Tetragonal EuHfO2Cl2 from first principles

The starting structure is that of DyOCl (P4/nmm), with Dy replaced by equal parts of Eu and Hf in one ordered arrangement.

Method
PBEsol: plane-wave DFT (VASP), gave the structure
MACE-MPA-0: machine-learned potential, relaxed for itself
r2SCAN: meta-GGA DFT (VASP), at the PBEsol geometry

Computing times, on virtual CPUs of a shared server
Method | k-points | One run
PBEsol (VASP) | 10×10×5 | 3.4 min on 8 CPUs
r2SCAN (VASP) | 10×10×5 | 40 min on 4 CPUs
MACE-MPA-0 | n/a | under 1 s on 1 CPU
One run is the wall time to compute the 6-atom cell from scratch, at fixed geometry with those k-points, plus any analysis of its bands, orbitals and charges, which differs between methods.

A machine-learned potential finds that this structure, once disturbed, distorts and gains at least 142 meV per atom. The density of states is a broadened average over interpolated bands, and can be 20% or more from the value at the Fermi level itself. The orbitals' densities at the program's own Fermi level add up to more than the PBEsol density of states. Two such values in three are over 10% too low, and some by half. PBEsol often misses the gap of magnetic compounds like this one. PBEsol: Without U the 4f levels lie too near the Fermi level. r2SCAN: Without U the 4f levels lie too near the Fermi level. The spins were started parallel, and another order may lie lower.

Structure
The crystal is tetragonal (P4mm). Its primitive cell in extended XYZ format, in Å:
6
Lattice="3.7119 0 0 0 3.7119 0 0 0 7.2612" pbc="T T T"
O 0 1.856 0.178
O 1.856 0 0.178
Cl 0 0 4.682
Cl 1.856 1.856 2.585
Eu 1.856 1.856 5.883
Hf 0 0 1.017

Stability
At 0 K, MACE-MPA-0 finds it unstable, with imaginary vibration at the zone centre (down to 111i cm⁻¹).

Properties
Property | Method and value
Formation energy (eV/atom) | PBEsol gives −2.815, MACE-MPA-0 gives −2.783
Spin moment per atom (μB) | PBEsol gives 1.15, r2SCAN gives 1.15
Volume per atom (Å³) | PBEsol gives 16.67, MACE-MPA-0 gives 18.06
Density of states at E_F (states/eV per atom) | PBEsol gives 0.60, r2SCAN gives 0.46

It has no band gap in PBEsol, and the states at the Fermi level are mainly Eu f.